Tetragonal MgHfPt2Bi2 from first principles

The starting structure is a calculated one from the Open Quantum Materials Database.

How was it computed?
PBEsol: plane-wave DFT (our DFT code), gave the structure
PET-OMat-S: machine-learned potential, relaxed for itself
r2SCAN: meta-GGA DFT (VASP), at the PBEsol geometry

Computing times, on virtual CPUs of a shared AMD EPYC server
Method | k-points | One run
PBEsol (our DFT code) | 7×7×7 | 1.7 min on 2 CPUs
OFR2 (VASP) | 7×7×7 | not given
r2SCAN (VASP) | 7×7×7 | not given
r2SCAN-L (VASP) | 7×7×7 | not given
HSE06 (our DFT code) | 7×7×7 | 7.3 min on 16 CPUs
PET-OMat-S | n/a | under 1 s on 1 CPU
One run is the wall time to compute the 12-atom cell from scratch, at fixed geometry with those k-points, plus any analysis of its bands, orbitals and charges, which differs between methods.

The density of states is a broadened average over interpolated bands, and can be 20% or more from the value at the Fermi level itself.

What does the calculation predict?
Property | Method and value
Formation energy (eV/atom) | PBEsol gives −0.635, PET-OMat-S gives −0.616
Volume per atom (Å³) | PBEsol gives 22.41, PET-OMat-S gives 23.36
Bulk modulus (GPa) | PBEsol gives 108, PET-OMat-S gives 92
Density of states within 0.4 eV of E_F (states/eV per atom) | PBEsol gives 0.14, r2SCAN gives 0.10
Shear modulus (GPa) | PBEsol gives 40, PET-OMat-S gives 39
Debye temperature from elasticity (K) | PBEsol gives 213, PET-OMat-S gives 211
Highest phonon at Γ (cm⁻¹) | PBEsol gives 222, PET-OMat-S gives 213

It has no band gap in PBEsol.

What is known of its stability?
At 0 K, PBEsol finds no imaginary vibration at the zone centre.

Where are the atoms?
data_MgHfPt2Bi2
_symmetry_space_group_name_H-M 'I-42d'
_symmetry_Int_Tables_number 122
_cell_length_a 6.45
_cell_length_b 6.45
_cell_length_c 12.93
_cell_angle_alpha 90
_cell_angle_beta 90
_cell_angle_gamma 90
loop_
_atom_site_label
_atom_site_fract_x
_atom_site_fract_y
_atom_site_fract_z
Mg1 0 0 0
Hf1 0 0 0.5
Pt1 0.2691 0.25 0.125
Bi1 0 0 0.2428